Tetragonal Sn3Bi from first principles

This crystal was derived from Sn (I41/amd) by replacing 25% of the Sn by Pb in an ordered pattern, then replacing Pb by In, then replacing In by Bi.

Method
Structure relaxed by r2SCAN in our DFT code. Relaxed separately: PBEsol (our DFT code), the machine-learned potential SevenNet-0 and rMS-RPBEl (VASP).

Computing times, on virtual CPUs of a shared AMD EPYC server
Method | k-points | One run
r2SCAN (our DFT code) | 7×7×7 | 3 min on 1 CPU
r2SCAN (GPAW) | 7×7×7 | not given
PBEsol (our DFT code) | 7×7×7 | 86 s on 1 CPU
r2SCAN+rVV10 (VASP) | 7×7×7 | not given
rMS-RPBEl (VASP) | 7×7×7 | not given
HSE06 (our DFT code) | 6×6×6 | 2.8 min on 8 CPUs
SevenNet-0 | n/a | under 1 s on 1 CPU
One run is the wall time to compute the 8-atom cell from scratch, at fixed geometry with those k-points, plus any analysis of its bands, orbitals and charges, which differs between methods.

rMS-RPBEl is a regularised meta-GGA “made simple”, meant for molecules on metals. The density of states is a broadened average over interpolated bands, and can be 20% or more from the value at the Fermi level itself.

Properties
Property | r2SCAN | PBEsol | SevenNet-0 | rMS-RPBEl
Formation energy (eV/atom) | 0.127 | −0.005 | 0.013 | 0.022
Volume per atom (Å³) | 29.18 | 28.37 | 30.23 | 28.96
Bulk modulus (GPa) | n/a | 55 | n/a | n/a
Density of states at E_F (states/eV per atom) | 0.46 | 0.50 | n/a | 0.50
Highest phonon at Γ (cm⁻¹) | n/a | 128 | 103 | n/a

It has no band gap in r2SCAN, and the states at the Fermi level are mainly Sn p and Bi p. It has none in HSE06 either.

Stability
At 0 K, SevenNet-0 finds it unstable against strain. In r2SCAN it is unstable against its elements.

Structure
The crystal is tetragonal (I-42d). Its primitive cell in POSCAR format:
Sn3Bi
1.0
0 0 -6.4787
0 -6.0024 3.2393
-6.0024 0 3.2393
Bi Sn
2 6
Direct
0.625 0.5 0
0.875 0 0.5
0.125 0.5 0
0.375 0 0.5
0.0127 0.0127 0.0127
0.25 0.5127 0.4873
0.4873 0.9873 0.9873
0.75 0.4873 0.5127